Relaxed structures: La2PbSnO6

In La2PbSnO6, a fraction x of the La atoms was replaced by Bi. Every composition used one cell of 10 atoms with 2 of these sites, and the atoms and the lattice relaxed.

La2PbSnO6 (R3), relaxed in r2SCAN (VASP):
{"group": "R3", "cell": {"a": 6.023, "c": 15.503}, "sites": [["La", "3a", 0, 0, 0.2741], ["La", "3a", 0, 0, 0.767], ["O", "9b", 0.0155, 0.3811, 0.7135], ["O", "9b", 0.0664, 0.6678, 0.5601], ["Pb", "3a", 0, 0, 0.5009], ["Sn", "3a", 0, 0, 0.9835]]}

La2PbSnO6 (R3), relaxed in OFR2 (VASP):
{"group": "R3", "cell": {"a": 5.998, "c": 15.389}, "sites": [["La", "3a", 0, 0, 0.2739], ["La", "3a", 0, 0, 0.7672], ["O", "9b", 0.0008, 0.7325, 0.8928], ["O", "9b", 0.0125, 0.3793, 0.714], ["Pb", "3a", 0, 0, 0.5009], ["Sn", "3a", 0, 0, 0.984]]}

La2PbSnO6 (R3), relaxed in vdW-DF (SIESTA):
{"group": "R3", "cell": {"a": 6.156, "c": 16.072}, "sites": [["La", "3a", 0, 0, 0.2771], ["La", "3a", 0, 0, 0.7696], ["O", "9b", 0.0061, 0.7341, 0.8918], ["O", "9b", 0.0113, 0.3736, 0.7123], ["Pb", "3a", 0, 0, 0.5033], ["Sn", "3a", 0, 0, 0.9839]]}

LaBiPbSnO6 (R3), relaxed in r2SCAN (VASP) (doubtful: two programs disagree under PBEsol):
{"group": "R3", "cell": {"a": 6.11, "c": 14.489}, "sites": [["Bi", "3a", 0, 0, 0.228], ["La", "3a", 0, 0, 0.7354], ["O", "9b", 0.0685, 0.3373, 0.6136], ["O", "9b", 0.0901, 0.682, 0.7808], ["Pb", "3a", 0, 0, 0.497], ["Sn", "3a", 0, 0, 0.0103]]}

LaBiPbSnO6 (R3), relaxed in PBEsol (VASP) (doubtful: two programs disagree under PBEsol):
{"group": "R3", "cell": {"a": 6.065, "c": 14.651}, "sites": [["Bi", "3a", 0, 0, 0.2275], ["La", "3a", 0, 0, 0.7318], ["O", "9b", 0.0617, 0.3354, 0.6152], ["O", "9b", 0.0865, 0.6817, 0.78], ["Pb", "3a", 0, 0, 0.4977], ["Sn", "3a", 0, 0, 0.011]]}

LaBiPbSnO6 (R3), relaxed in OFR2 (VASP):
{"group": "R3", "cell": {"a": 6.079, "c": 14.462}, "sites": [["Bi", "3a", 0, 0, 0.229], ["La", "3a", 0, 0, 0.7342], ["O", "9b", 0.065, 0.3348, 0.6138], ["O", "9b", 0.0889, 0.6828, 0.7809], ["Pb", "3a", 0, 0, 0.4963], ["Sn", "3a", 0, 0, 0.0103]]}

LaBiPbSnO6 (R3), relaxed in vdW-DF (SIESTA):
{"group": "R3", "cell": {"a": 6.194, "c": 15.698}, "sites": [["Bi", "3a", 0, 0, 0.2242], ["La", "3a", 0, 0, 0.7256], ["O", "9b", 0.0495, 0.3372, 0.6197], ["O", "9b", 0.0776, 0.6777, 0.778], ["Pb", "3a", 0, 0, 0.4984], ["Sn", "3a", 0, 0, 0.0126]]}

Bi2PbSnO6 (R3), relaxed in r2SCAN (VASP):
{"group": "R3", "cell": {"a": 6.036, "c": 14.968}, "sites": [["Bi", "3a", 0, 0, 0.2246], ["Bi", "3a", 0, 0, 0.7199], ["O", "9b", 0.002, 0.3995, 0.2863], ["O", "9b", 0.0863, 0.6808, 0.7809], ["Pb", "3a", 0, 0, 0.4938], ["Sn", "3a", 0, 0, 0.0139]]}

Bi2PbSnO6 (R3), relaxed in vdW-DF (SIESTA):
{"group": "R3", "cell": {"a": 6.148, "c": 15.905}, "sites": [["Bi", "3a", 0, 0, 0.2817], ["Bi", "3a", 0, 0, 0.7759], ["O", "9b", 0.0021, 0.3801, 0.7115], ["O", "9b", 0.0126, 0.744, 0.8884], ["Pb", "3a", 0, 0, 0.504], ["Sn", "3a", 0, 0, 0.9847]]}
